Relaxed structures: GeBi4Te7

Hydrostatic pressure was applied to GeBi4Te7. The atoms and the lattice relaxed at each pressure.

GeBi4Te7 (P-3m1), at 2 GPa, relaxed in rVV10:
{"group": "P-3m1", "cell": {"a": 4.397, "c": 23.742}, "sites": [["Bi", "2d", "1/3", "2/3", 0.5867], ["Bi", "2d", "1/3", "2/3", 0.8426], ["Ge", "1a", 0, 0, 0], ["Te", "1b", 0, 0, 0.5], ["Te", "2c", 0, 0, 0.2316], ["Te", "2d", "1/3", "2/3", 0.0698], ["Te", "2d", "1/3", "2/3", 0.339]]}

GeBi4Te7 (P-3m1), at 4 GPa, relaxed in rVV10:
{"group": "P-3m1", "cell": {"a": 4.343, "c": 23.427}, "sites": [["Bi", "2d", "1/3", "2/3", 0.5871], ["Bi", "2d", "1/3", "2/3", 0.8423], ["Ge", "1a", 0, 0, 0], ["Te", "1b", 0, 0, 0.5], ["Te", "2c", 0, 0, 0.2332], ["Te", "2d", "1/3", "2/3", 0.0698], ["Te", "2d", "1/3", "2/3", 0.3374]]}

GeBi4Te7 (P-3m1), at 6 GPa, relaxed in rVV10:
{"group": "P-3m1", "cell": {"a": 4.294, "c": 23.2}, "sites": [["Bi", "2d", "1/3", "2/3", 0.5873], ["Bi", "2d", "1/3", "2/3", 0.8423], ["Ge", "1a", 0, 0, 0], ["Te", "1b", 0, 0, 0.5], ["Te", "2c", 0, 0, 0.2342], ["Te", "2d", "1/3", "2/3", 0.0697], ["Te", "2d", "1/3", "2/3", 0.3362]]}
